Relaxed structures: MgSe

In MgSe, a fraction x of the Se atoms was replaced by Te. Every composition used one cell of 8 atoms with 4 of these sites, and the atoms and the lattice relaxed.

MgSe (Fm-3m), relaxed in vdW-DF3-opt1 (Quantum ESPRESSO):
{"group": "Fm-3m", "cell": {"a": 5.434}, "sites": [["Mg", "4a", 0, 0, 0], ["Se", "4b", 0, 0, 0.5]]}

Mg4TeSe3 (Pm-3m), relaxed in r2SCAN (our DFT code):
{"group": "Pm-3m", "cell": {"a": 5.608}, "sites": [["Mg", "1a", 0, 0, 0], ["Mg", "3c", 0, 0.5, 0.5], ["Se", "3d", 0, 0, 0.5], ["Te", "1b", 0.5, 0.5, 0.5]]}

Mg2TeSe (P4/mmm), relaxed in vdW-DF3-opt1 (Quantum ESPRESSO):
{"group": "P4/mmm", "cell": {"a": 4.03, "c": 5.68}, "sites": [["Mg", "1a", 0, 0, 0], ["Mg", "1d", 0.5, 0.5, 0.5], ["Se", "1c", 0.5, 0.5, 0], ["Te", "1b", 0, 0, 0.5]]}
